Ca4CuNi (Pmn21)

This crystal was derived from Ca2Ni (Pnma) by replacing 50% of the Ni by Cu in an ordered pattern.

Method
Structure relaxed by r2SCAN in the program VASP. Also run on that structure: the hybrid HSE06 (VASP). Relaxed separately: PBEsol (VASP) and the machine-learned potential PET-OMat-S.

Computing times, on virtual CPUs of a shared Intel Xeon server
Method | k-points | One run
r2SCAN (VASP) | 5×8×2 | not given
r2SCAN (GPAW) | 5×8×2 | 23 min on 8 CPUs
PBEsol (VASP) | 5×8×2 | not given
HSE06 (VASP) | 6×8×2 | not given
PET-OMat-S | n/a | under 1 s on 1 CPU
One run is the wall time to compute the 12-atom cell from scratch, at fixed geometry with those k-points, plus any analysis of its bands, orbitals and charges, which differs between methods. HSE06 (VASP) takes its exact exchange from every second k-point along each axis.

The properties listed below are for a state with no moment on Ni. HSE06 tends to make a metal's bands too wide and its moments too large, so a GGA is often nearer to measurement. The density of states is a broadened average over interpolated bands, and can be 20% or more from the value at the Fermi level itself.

Structure
The crystal is orthorhombic (Pmn21). Its primitive cell in POSCAR format:
Ca4CuNi
1.0
6.0259 0 0
0 4.0743 0
0 0 14.5224
Ca Cu Ni
8 2 2
Direct
0.631 0.25 0.6631
0.3678 0.75 0.339
0.869 0.75 0.1631
0.1322 0.25 0.839
0.8661 0.25 0.4096
0.1418 0.75 0.5871
0.6339 0.75 0.9096
0.3582 0.25 0.0871
0.8945 0.25 0.0149
0.6055 0.75 0.5149
0.0983 0.75 0.9863
0.4017 0.25 0.4863

Properties
Formation energy (eV/atom): r2SCAN gives −0.083, PBEsol gives −0.099, PET-OMat-S gives −0.125
Volume per atom (Å³): r2SCAN gives 29.71, PBEsol gives 28.37, PET-OMat-S gives 29.25
Bulk modulus (GPa): PET-OMat-S gives 25
Density of states within 0.4 eV of E_F (states/eV per atom): r2SCAN gives 0.71, HSE06 gives 0.56, PBEsol gives 0.73

It has no band gap in r2SCAN, and the states at the Fermi level are mainly Ca d and Ni d. It has none in HSE06 either.

Stability
At 0 K, PET-OMat-S finds no imaginary vibration in a supercell of 48 atoms.